Relaxed structures: CaAuAs

In CaAuAs, every Ca atom was replaced by Mg or Sr. Each began in the structure of CaAuAs, and the atoms and the lattice relaxed within its symmetry.

MgAuAs (P63mc), unstable to distortion according to a learned potential, relaxed in r2SCAN (GPAW):
{"group": "P6_3mc", "cell": {"a": 4.29, "c": 7.384}, "sites": [["As", "2b", "1/3", "2/3", 0.8238], ["Au", "2b", "1/3", "2/3", 0.1787], ["Mg", "2a", 0, 0, 0.0002]]}

MgAuAs (P63mc), unstable to distortion according to a learned potential, relaxed in MS-B86bl (VASP):
{"group": "P6_3mc", "cell": {"a": 4.312, "c": 7.184}, "sites": [["As", "2b", "1/3", "2/3", 0.8113], ["Au", "2b", "1/3", "2/3", 0.1834], ["Mg", "2a", 0, 0, 0.0081]]}

SrAuAs (P63/mmc), relaxed in PBEsol (VASP):
{"group": "P6_3/mmc", "cell": {"a": 4.453, "c": 8.427}, "sites": [["As", "2d", "1/3", "2/3", 0.75], ["Au", "2c", "1/3", "2/3", 0.25], ["Sr", "2a", 0, 0, 0]]}

SrAuAs (P63/mmc), relaxed in MS-B86bl (VASP):
{"group": "P6_3/mmc", "cell": {"a": 4.481, "c": 8.703}, "sites": [["As", "2d", "1/3", "2/3", 0.75], ["Au", "2c", "1/3", "2/3", 0.25], ["Sr", "2a", 0, 0, 0]]}

SrAuAs (P63mc), held on the lattice of CaAuAs, relaxed in PBEsol (VASP):
{"group": "P6_3mc", "cell": {"a": 4.387, "c": 7.817}, "sites": [["As", "2b", "1/3", "2/3", 0.7516], ["Au", "2b", "1/3", "2/3", 0.2502], ["Sr", "2a", 0, 0, 0.0009]]}

SrAuAs (started in P63mc), held on the lattice of CaAuAs, relaxed in r2SCAN (GPAW):
{"group": "P6_3/mmc", "cell": {"a": 4.422, "c": 7.981}, "sites": [["As", "2d", "1/3", "2/3", 0.75], ["Au", "2c", "1/3", "2/3", 0.25], ["Sr", "2a", 0, 0, 0]]}

SrAuAs (started in P63mc), held on the lattice of CaAuAs, relaxed in MS-B86bl (VASP):
{"group": "P6_3/mmc", "cell": {"a": 4.412, "c": 8.14}, "sites": [["As", "2d", "1/3", "2/3", 0.75], ["Au", "2c", "1/3", "2/3", 0.25], ["Sr", "2a", 0, 0, 0]]}
